Computed properties of TiNb2Mo5 (Cm)

The starting structure is that of Mo (Fm-3m), with 1/4 of the Mo replaced by Nb and 1/8 of the Mo replaced by Ti in one ordered arrangement.

Method
VASP relaxed the cell in r2SCAN, with PBE PAW potentials (Ti_sv, Nb_sv, Mo_sv), a 450 eV cutoff, Gaussian smearing of 0.1 eV. A copy was also relaxed with the machine-learned potential MACE-MPA-0.

Computing times, on virtual CPUs of a shared server
Method | k-points | One run
r2SCAN (VASP) | 9×9×6 | not given
r2SCAN (GPAW) | 9×9×6 | 9.7 min on 8 CPUs
SCAN (VASP) | 9×9×6 | not given
MACE-MPA-0 | n/a | under 1 s on 1 CPU
One run is the wall time to compute the 8-atom cell from scratch, at fixed geometry with those k-points, plus any analysis of its bands, orbitals and charges, which differs between methods.

The density of states is a broadened average over interpolated bands, and can be 20% or more from the value at the Fermi level itself.

Structure
The crystal is monoclinic (Cm). Its primitive cell in POSCAR format:
TiNb2Mo5
1.0
5.2903 0.0033 -0.0062
3.3696 4.0783 -0.0062
-1.981 -0.9337 6.0096
Ti Nb Mo
1 2 5
Direct
0.9959 0.9959 0.9964
0.503 0.503 0.2564
0.2525 0.2525 0.8735
0.7465 0.7465 0.1257
0.2513 0.2513 0.3787
0.9987 0.9987 0.5008
0.7498 0.7498 0.6223
0.5023 0.5023 0.7463

Stability
At 0 K, MACE-MPA-0 finds no imaginary vibration in a supercell of 64 atoms.

Properties
Property | Method and value
Formation energy (eV/atom) | r2SCAN gives −0.100, MACE-MPA-0 gives −0.101
Volume per atom (Å³) | r2SCAN gives 16.19, MACE-MPA-0 gives 16.33
Bulk modulus (GPa) | MACE-MPA-0 gives 253
Density of states at E_F (states/eV per atom) | r2SCAN gives 0.66

It has no band gap in r2SCAN, and the states at the Fermi level are mainly Mo d and Nb d.